Relaxed structures: RhPb2

Films of RhPb2 with (101) faces were cut to different thicknesses. Each has the bulk's composition, and bare surfaces. The in-plane lattice was held at the bulk's, and all atoms relaxed.

The (101) surface of RhPb2 (I4/mcm), 4.5 Å film, relaxed in PBE (GPAW):
6
Lattice="5.6479 -0.0008 0 -1.551 5.4308 0 0 0 15.9867" pbc="T T F"
Pb 1.94 4.491 6.437
Pb -0.543 2.036 7.104
Rh -0.976 4.895 7.117
Pb 2.093 1.055 8.883
Rh 0.975 3.627 8.87
Pb 3.707 4.031 9.549

The (101) surface of RhPb2 (I4/mcm), 6.7 Å film, relaxed in PBE (GPAW):
9
Lattice="5.6479 -0.0008 0 -1.551 5.4308 0 0 0 18.2179" pbc="T T F"
Pb 1.94 4.289 6.572
Pb 5.018 2.027 7.022
Rh -1.003 4.837 7.197
Pb 2.215 1.195 8.54
Rh 0.716 3.598 9.109
Pb 3.641 4.379 9.678
Rh 2.379 2.286 11.021
Pb -0.425 1.874 11.195
Pb 1.044 4.965 11.646

The (101) surface of RhPb2 (I4/mcm), 8.9 Å film, relaxed in PBE (GPAW):
12
Lattice="5.6479 -0.0008 0 -1.551 5.4308 0 0 0 20.4491" pbc="T T F"
Pb 1.95 4.426 6.562
Pb -0.539 2.131 6.991
Rh -0.893 4.947 7.175
Pb 2.28 1.269 8.646
Rh 0.765 3.678 9.166
Pb 3.573 4.406 9.56
Pb -0.474 1.777 10.889
Rh 2.334 2.504 11.283
Pb 0.82 4.913 11.803
Rh 3.993 1.235 13.274
Pb 3.638 4.051 13.458
Pb 1.149 1.756 13.887

The (101) surface of RhPb2 (I4/mcm), 11.2 Å film, relaxed in PBE (GPAW):
15
Lattice="5.6479 -0.0008 0 -1.551 5.4308 0 0 0 22.6803" pbc="T T F"
Pb 1.896 4.426 6.558
Pb -0.591 2.071 6.984
Rh -0.948 4.881 7.159
Pb 2.228 1.24 8.626
Rh 0.721 3.609 9.174
Pb 3.517 4.333 9.534
Pb 5.13 1.717 10.956
Rh 2.267 2.429 11.34
Pb 0.796 4.987 11.724
Pb 3.754 4.154 13.147
Rh 3.826 1.267 13.507
Pb 1.134 2.065 14.054
Rh 5.506 0.011 15.521
Pb 1.156 5.013 15.696
Pb 4.288 2.62 16.122
